Relaxed structures: PbGe9

Biaxial strain was applied to PbGe9 in the (100) plane. Positive strain is tensile. The atoms and the rest of the lattice relaxed, so that the only stress is the imposed one.

PbGe9 (I-4m2), -0.5% biaxial strain in the (100) plane, relaxed in r2SCAN (VASP):
{"group": "Imm2", "cell": {"a": 4.076, "b": 4.109, "c": 29.022}, "sites": [["Ge", "2a", 0, 0, 0.1441], ["Ge", "2a", 0, 0, 0.3562], ["Ge", "2a", 0, 0, 0.548], ["Ge", "2a", 0, 0, 0.9522], ["Ge", "2b", 0, 0.5, 0.1914], ["Ge", "2b", 0, 0.5, 0.4041], ["Ge", "2b", 0, 0.5, 0.5957], ["Ge", "2b", 0, 0.5, 0.8084], ["Ge", "2b", 0, 0.5, 0.9999], ["Pb", "2a", 0, 0, 0.7502]]}

PbGe9 (I-4m2), -0.5% biaxial strain in the (100) plane, relaxed in PBEsol (VASP):
{"group": "Imm2", "cell": {"a": 4.072, "b": 4.109, "c": 29.042}, "sites": [["Ge", "2a", 0, 0, 0.144], ["Ge", "2a", 0, 0, 0.3563], ["Ge", "2a", 0, 0, 0.548], ["Ge", "2a", 0, 0, 0.9522], ["Ge", "2b", 0, 0.5, 0.1911], ["Ge", "2b", 0, 0.5, 0.4041], ["Ge", "2b", 0, 0.5, 0.5955], ["Ge", "2b", 0, 0.5, 0.8085], ["Ge", "2b", 0, 0.5, 0.9998], ["Pb", "2a", 0, 0, 0.7503]]}

PbGe9 (I-4m2), +0.5% biaxial strain in the (100) plane, relaxed in r2SCAN (VASP):
{"group": "Imm2", "cell": {"a": 4.084, "b": 4.117, "c": 29.314}, "sites": [["Ge", "2a", 0, 0, 0.1913], ["Ge", "2a", 0, 0, 0.4041], ["Ge", "2a", 0, 0, 0.5957], ["Ge", "2a", 0, 0, 0.8084], ["Ge", "2a", 0, 0, 0.9999], ["Ge", "2b", 0, 0.5, 0.1441], ["Ge", "2b", 0, 0.5, 0.3562], ["Ge", "2b", 0, 0.5, 0.548], ["Ge", "2b", 0, 0.5, 0.9522], ["Pb", "2b", 0, 0.5, 0.7502]]}

PbGe9 (I-4m2), +0.5% biaxial strain in the (100) plane, relaxed in PBEsol (VASP):
{"group": "Imm2", "cell": {"a": 4.077, "b": 4.113, "c": 29.334}, "sites": [["Ge", "2a", 0, 0, 0.1911], ["Ge", "2a", 0, 0, 0.4042], ["Ge", "2a", 0, 0, 0.5955], ["Ge", "2a", 0, 0, 0.8086], ["Ge", "2a", 0, 0, 0.9998], ["Ge", "2b", 0, 0.5, 0.1439], ["Ge", "2b", 0, 0.5, 0.3564], ["Ge", "2b", 0, 0.5, 0.548], ["Ge", "2b", 0, 0.5, 0.9523], ["Pb", "2b", 0, 0.5, 0.7503]]}

PbGe9 (I-4m2), +1% biaxial strain in the (100) plane, relaxed in r2SCAN (VASP):
{"group": "Imm2", "cell": {"a": 4.072, "b": 4.138, "c": 29.46}, "sites": [["Ge", "2a", 0, 0, 0.1442], ["Ge", "2a", 0, 0, 0.3563], ["Ge", "2a", 0, 0, 0.5481], ["Ge", "2a", 0, 0, 0.9523], ["Ge", "2b", 0, 0.5, 0.1911], ["Ge", "2b", 0, 0.5, 0.404], ["Ge", "2b", 0, 0.5, 0.5955], ["Ge", "2b", 0, 0.5, 0.8083], ["Ge", "2b", 0, 0.5, 0.9998], ["Pb", "2a", 0, 0, 0.7504]]}

PbGe9 (I-4m2), +1% biaxial strain in the (100) plane, relaxed in PBEsol (VASP):
{"group": "Imm2", "cell": {"a": 4.061, "b": 4.134, "c": 29.48}, "sites": [["Ge", "2a", 0, 0, 0.144], ["Ge", "2a", 0, 0, 0.3566], ["Ge", "2a", 0, 0, 0.548], ["Ge", "2a", 0, 0, 0.9524], ["Ge", "2b", 0, 0.5, 0.1908], ["Ge", "2b", 0, 0.5, 0.4041], ["Ge", "2b", 0, 0.5, 0.5953], ["Ge", "2b", 0, 0.5, 0.8085], ["Ge", "2b", 0, 0.5, 0.9997], ["Pb", "2a", 0, 0, 0.7506]]}

PbGe9 (I-4m2), +1% biaxial strain in the (100) plane, other dimensions held, relaxed in r2SCAN (VASP):
{"group": "Imm2", "cell": {"a": 4.097, "b": 4.138, "c": 29.46}, "sites": [["Ge", "2a", 0, 0, 0.1441], ["Ge", "2a", 0, 0, 0.3562], ["Ge", "2a", 0, 0, 0.548], ["Ge", "2a", 0, 0, 0.9522], ["Ge", "2b", 0, 0.5, 0.1913], ["Ge", "2b", 0, 0.5, 0.4041], ["Ge", "2b", 0, 0.5, 0.5956], ["Ge", "2b", 0, 0.5, 0.8084], ["Ge", "2b", 0, 0.5, 0.9998], ["Pb", "2a", 0, 0, 0.7503]]}

PbGe9 (I-4m2), +1% biaxial strain in the (100) plane, other dimensions held, relaxed in PBEsol (VASP):
{"group": "Imm2", "cell": {"a": 4.093, "b": 4.134, "c": 29.48}, "sites": [["Ge", "2a", 0, 0, 0.191], ["Ge", "2a", 0, 0, 0.4042], ["Ge", "2a", 0, 0, 0.5954], ["Ge", "2a", 0, 0, 0.8086], ["Ge", "2a", 0, 0, 0.9998], ["Ge", "2b", 0, 0.5, 0.1439], ["Ge", "2b", 0, 0.5, 0.3564], ["Ge", "2b", 0, 0.5, 0.548], ["Ge", "2b", 0, 0.5, 0.9523], ["Pb", "2b", 0, 0.5, 0.7503]]}
